FeHgSb2 (P-3m1)

FeHgSb2 was modelled from FeZnSb2 (P-3m1) by replacing Zn by Hg.

How was it computed?
The DFT code relaxed the cell in PBEsol, with the DFT code's soft PAW datasets, plane waves to 420 eV, Gaussian smearing of 0.1 eV. A copy was also relaxed with the machine-learned potential PET-OMat-S.

Computing times, on virtual CPUs of a shared Intel Xeon (Granite Rapids) server
Method | k-points | One run
PBEsol | 11×11×8 | 78 s on 2 CPUs
PET-OMat-S | n/a | under 1 s on 1 CPU
One run is the wall time to compute the 4-atom cell from scratch, at fixed geometry with those k-points, plus any analysis of its bands, orbitals and charges, which differs between methods.

The density of states is a broadened average over interpolated bands, and can be 20% or more from the value at the Fermi level itself. Bulk FeHgSb2 (FeHgSb2) was computed with parallel spins. At its relaxed geometry under PBEsol, the lower of two antiparallel starts ends within 15 meV per magnetic atom, so the true order is left open. The k-mesh alone can make changes of about 3% in the density of states, so its trend here is hardly resolved.

Where are the atoms?
Trigonal, P-3m1 (No. 164), with a = 4.260 Å, c = 5.478 Å
Fe 1b (0, 0, 1/2)
Hg 1a (0, 0, 0)
Sb 2d (1/3, 2/3, 0.324)

What does the calculation predict?
Property | Method and value
Formation energy (eV/atom) | PBEsol gives 0.086, PET-OMat-S gives 0.150
Spin moment per atom (μB) | PBEsol gives 0.33
Volume per atom (Å³) | PBEsol gives 21.53, PET-OMat-S gives 22.25
Bulk modulus (GPa) | PET-OMat-S gives 44
Density of states within 0.4 eV of E_F (states/eV per atom) | PBEsol gives 0.79

It has no band gap in PBEsol, and the states at the Fermi level are mainly Fe d.

What is known of its stability?
At 0 K, PET-OMat-S finds no imaginary vibration in a supercell of 32 atoms. In PBEsol it is unstable against its elements.